Crystal record: Mn2N (P-31m)

This crystal was derived from Cr2N (P-31m) by replacing Cr by Mn.

How was it computed?
The geometry is from r2SCAN (our DFT code, 500 eV cutoff) under symmetry constraints. Values from the hybrid HSE06 (our DFT code) and PBEsol (our DFT code) follow a separate relaxation.

Computing times, on virtual CPUs of a shared AMD EPYC server
Method | k-points | One run
r2SCAN (our DFT code) | 8×8×7 | 62 s on 1 CPU
PBEsol (our DFT code) | 8×8×7 | 56 s on 1 CPU
r2SCAN+rVV10 (our DFT code) | 8×8×7 | 78 s on 2 CPUs
OFR2 (VASP) | 8×8×7 | not given
HSE06 (our DFT code) | 8×8×7 | 89 s on 16 CPUs
PBEsol+DMFT (w2dynamics) | 10×10×10 | not given
One run is the wall time to compute the 9-atom cell from scratch, at fixed geometry with those k-points, plus any analysis of its bands, orbitals and charges, which differs between methods. DMFT's k-points and times are for primitive cells, which can have fewer atoms, and one run covers its bands and all the iterations of its loop.

r2SCAN tends to overstate a metal's moments. The formation energy's elemental references include antiferromagnetic fcc Mn. HSE06 tends to make a metal's bands too wide and its moments too large, so a GGA is often nearer to measurement. Bulk Mn2N was computed with parallel spins. At its relaxed geometry under PBEsol, the lower of two antiparallel starts ends within 15 meV per magnetic atom, so the true order is left open. That test may not hold for r2SCAN, which finds much larger moments.

What does the calculation predict?
Property | Method and value
Formation energy (eV/atom) | r2SCAN gives −0.354, PBEsol gives −0.408
Spin moment per atom (μB) | r2SCAN gives 1.67, HSE06 gives 3.00, PBEsol gives 1.15
Volume per atom (Å³) | r2SCAN gives 9.95, PBEsol gives 9.22
Bulk modulus (GPa) | r2SCAN gives 213, PBEsol gives 226

It has no band gap in r2SCAN, and the states at the Fermi level are mainly Mn d. It has none in HSE06 either. The machine-learned potential MACE-MPA-0 disagrees on the bulk modulus, giving 101 GPa. Dynamical mean-field theory (PBEsol+DMFT in w2dynamics; U = 6.8 eV and J = 0.76 eV on Mn d; a static U of 6 eV on N p) describes the paramagnet at 600 K. Such results depend on U and J, and some true Mott insulators stay metals. The paramagnet is a bad metal, in which d electrons of Mn scatter too strongly to form quasiparticles, so it has no mass enhancement. It has unscreened d moments of up to 2.6 μB.

What is known of its stability?
At 0 K, PBEsol finds no imaginary vibration at the zone centre.

Where are the atoms?
The crystal is trigonal (P-31m). Its primitive cell in extended XYZ format, in Å:
9
Lattice="4.8658 0 0 -2.4329 4.2139 0 0 0 4.3694" pbc="T T T"
N 0 0 0
N 0 2.809 2.185
N 2.433 1.405 2.185
Mn 1.638 0 1.07
Mn 3.228 0 3.299
Mn -0.819 1.418 1.07
Mn -1.614 2.796 3.299
Mn 1.614 2.796 1.07
Mn 0.819 1.418 3.299